Relaxed structures: YLuTa2O8

The amount of F in YLuTa2O8 was varied, by putting it in place of one O atom (site 4 of 4) in cells of 24 and 12 atoms. In each cell the atoms and the lattice relaxed.

F substituting for O (site 4 of 4) in YLuTa2O8 (C2), 6.25% F, spin-polarized, relaxed in r2SCAN (VASP):
24
Lattice="0.1748 -5.4452 3.851 0.1929 5.4715 3.888 -6.9037 -0.0113 0.0299" pbc="T T T"
O -6.791 -0.267 1.903
Lu -5.064 1.365 1.887
Ta -1.599 1.11 1.976
O -3.41 -0.355 2.063
O -6.454 -3.161 2.288
O -3.028 2.276 2.337
F -5.33 3.118 3.428
O -1.893 -2.301 3.507
O -4.94 -5.165 3.756
O -1.536 0.361 3.792
Y -6.711 -1.429 3.887
Ta -3.261 -1.077 3.885
Y -3.234 4.005 3.908
Ta 0.045 4.477 3.893
O -1.605 -5.084 3.99
O -5.006 0.378 3.981
O -4.634 -2.303 4.26
O -1.183 3.128 4.319
O -3.536 2.292 5.45
O -0.052 -3.108 5.492
O -3.114 -0.344 5.707
Ta -4.912 1.063 5.831
Lu -1.456 1.471 5.812
O 0.269 -0.27 5.877

F substituting for O (site 4 of 4) in YLuTa2O8 (C2), 6.25% F, spin-polarized, relaxed in PBEsol (VASP):
24
Lattice="0.1777 -5.4162 3.8717 0.2181 5.4265 3.8853 -6.8389 -0.0254 0.0018" pbc="T T T"
O -6.646 -0.289 1.918
Lu -4.991 1.375 1.878
O -3.363 -0.358 2.033
Ta -1.565 1.055 1.97
O -6.39 -3.162 2.281
O -2.983 2.26 2.379
O -1.86 -2.309 3.476
F -5.309 3.1 3.463
O -4.939 -5.169 3.777
O -1.526 0.314 3.817
O -1.614 -5.062 3.944
Y -6.628 -1.467 3.889
Ta -3.206 -1.065 3.865
Y -3.207 3.953 3.887
Ta 0.044 4.543 3.939
O -4.938 0.353 3.968
O -4.558 -2.322 4.259
O -1.113 3.125 4.274
O -0.03 -3.124 5.431
O -3.463 2.264 5.43
O -3.101 -0.363 5.724
Ta -4.821 1.011 5.814
Lu -1.399 1.455 5.791
O 0.289 -0.299 5.9

F substituting for O (site 4 of 4) in YLuTa2O8 (C2), 12.5% F, spin-polarized, relaxed in r2SCAN (VASP):
12
Lattice="3.2321 -0.0088 -3.9498 -3.601 -0.0436 -3.9227 -3.3887 5.4324 0.0503" pbc="T T T"
O -0.617 2.251 -6.3
Ta -1.956 0.982 -5.863
O -3.618 5.112 -5.869
O -3.325 2.219 -5.445
O -1.907 0.231 -3.998
O 1.493 0.387 -3.854
Y -3.566 3.944 -3.88
Ta -0.306 4.504 -3.866
O -1.465 3.088 -3.497
Lu -1.772 1.368 -2.035
O -3.456 5.096 -1.857
F -2.053 3.1 -0.468

F substituting for O (site 4 of 4) in YLuTa2O8 (C2), 12.5% F, spin-polarized, relaxed in PBEsol (VASP):
12
Lattice="3.1969 0.0112 -3.9374 -3.5883 -0.0366 -3.9318 -3.3544 5.3888 0.0206" pbc="T T T"
O -0.617 2.25 -6.342
Ta -1.948 0.981 -5.868
O -3.557 5.071 -5.899
O -3.331 2.219 -5.43
O -1.911 0.213 -3.995
O 1.445 0.4 -3.877
Y -3.55 3.913 -3.903
Ta -0.321 4.539 -3.868
O -1.444 3.085 -3.526
Lu -1.752 1.374 -2.052
O -3.433 5.046 -1.876
F -2.059 3.089 -0.454
